Monoclinic Na2H2Cl3F from first principles

This crystal was built from NaHF2 (Pnnm) by replacing 75% of the F by Cl in an ordered pattern.

The geometry is from r2SCAN (our DFT code, 500 eV cutoff) under symmetry constraints. Single-point runs followed with G0W0@r2SCAN (VASP). Values from PBEsol (our DFT code) follow a separate relaxation.

Computing times, on virtual CPUs of a shared AMD EPYC server
Method | k-points | One run
r2SCAN (our DFT code) | 6×5×8 | 71 s on 1 CPU
PBEsol (our DFT code) | 6×5×8 | 41 s on 1 CPU
r2SCAN+D3(BJ)-ATM (our DFT code) | 6×5×8 | 41 s on 1 CPU
HLE17 (VASP) | 6×5×8 | not given
HSE06 (VASP) | 3×3×5 | not given
G0W0@r2SCAN (VASP) | 3×3×4 | not given
G0W0+BSE (VASP) | 5×4×7 | not given
One run is the wall time to compute the 8-atom cell from scratch, at fixed geometry with those k-points, plus any analysis of its bands, orbitals and charges, which differs between methods. The time of a method with +BSE in its name includes its semilocal bands and screening, but not the run whose gap it borrows.

A machine-learned potential finds that this structure, once disturbed, distorts and gains at least 5 meV per atom. The G0W0@r2SCAN gap is rough, as its basis and k-mesh aren't fully converged.

data_Na2H2Cl3F
_symmetry_space_group_name_H-M 'Pm'
_symmetry_Int_Tables_number 6
_cell_length_a 5.57
_cell_length_b 4.065
_cell_length_c 6.697
_cell_angle_alpha 90
_cell_angle_beta 93.24
_cell_angle_gamma 90
loop_
_atom_site_label
_atom_site_fract_x
_atom_site_fract_y
_atom_site_fract_z
H1 0.9529 0 0.5326
H2 0.5002 0.5 0.0021
Cl1 0.2121 0 0.3755
F1 0.8102 0 0.6159
Cl2 0.7252 0.5 0.1372
Cl3 0.2748 0.5 0.8448
Na1 0.0062 0 0.9905
Na2 0.5182 0.5 0.5014

Property | r2SCAN | G0W0@r2SCAN | PBEsol
Band gap (eV) | 5.62 | 8.38 | 4.93
Formation energy (eV/atom) | −1.580 | n/a | −1.477
Volume per atom (Å³) | 18.92 | n/a | 18.96
Mean static permittivity | 8.8 | n/a | n/a
Harmonic-mean electron mass (m_e) | 0.475 | n/a | 0.460

In r2SCAN the gap is direct; the valence edge is mainly Cl p; the conduction edge is mainly Na s and Cl s. Excitons were added by the Bethe-Salpeter equation (G0W0+BSE, in VASP), on PBEsol bands moved rigidly to the gap of G0W0@r2SCAN. In tests, such excitons' binding energies lay up to 35% above those of published calculations. The ions are held still. In a polar crystal their screening weakens the real binding, at times severalfold if it is well under 1 eV. The equation's k-mesh and limited bands can put its refractive index 5% off, or 10% near the absorption edge. Too narrow a borrowed gap puts the excitons too low by as much, and an index too high. In G0W0+BSE, the lowest direct exciton's binding energy is 1.06 eV, the lowest bright exciton's energy is 7.32 eV and the mean refractive index at 589 nm is 1.58. The binding energy counts from the smallest direct gap, and that exciton is bright.

At 0 K, r2SCAN finds no imaginary vibration at the zone centre, though PBEsol finds it unstable against strain.